Computed properties of Cd2PbSSeTe (I4mm)

This crystal was modelled from Pb3SSeTe (I4mm; itself made from PbS by substitution) by replacing 66.7% of the Pb by Sn in an ordered pattern, then replacing Sn by Cd.

r2SCAN: meta-GGA DFT (our DFT code), gave the structure
PBEsol: plane-wave DFT (our DFT code), relaxed for itself
PET-MAD-S 1.6: machine-learned potential, relaxed for itself

Computing times, on virtual CPUs of a shared AMD EPYC server
Method | k-points | One run
r2SCAN (our DFT code) | 8×8×8 | 86 s on 1 CPU
PBEsol (our DFT code) | 8×8×8 | 53 s on 1 CPU
revTPSS (VASP) | 8×8×8 | not given
PET-MAD-S 1.6 | n/a | under 1 s on 1 CPU
One run is the wall time to compute the 6-atom cell from scratch, at fixed geometry with those k-points, plus any analysis of its bands, orbitals and charges, which differs between methods.

A machine-learned potential finds that this structure, once disturbed, distorts and gains at least 63 meV per atom. The formation energy's elemental references include the S8 molecule. The density of states is a broadened average over interpolated bands, and can be 20% or more from the value at the Fermi level itself.

The crystal is tetragonal, I4mm (No. 107), with a = 4.195 Å, c = 17.684 Å. Its sites are S 2a (0, 0, 0.8371); Se 2a (0, 0, 0.5040); Te 2a (0, 0, 0.1578); Cd 2a (0, 0, 0.9906), 2a (0, 0, 0.6707); Pb 2a (0, 0, 0.3397).

Property | r2SCAN | PBEsol | PET-MAD-S 1.6
Formation energy (eV/atom) | −0.559 | −0.410 | −0.581
Volume per atom (Å³) | 25.94 | 24.95 | 26.19
Bulk modulus (GPa) | n/a | 60 | 47
Density of states at E_F (states/eV per atom) | 0.19 | 0.27 | n/a
Shear modulus (GPa) | n/a | 24 | 22
Debye temperature from elasticity (K) | n/a | 205 | 198

It has no band gap in r2SCAN. GAM in the program VASP has no result, as its relaxation didn't settle in 14 steps.

At 0 K, r2SCAN finds a vibration that is very soft or unstable, though PBEsol finds no imaginary vibration at the zone centre.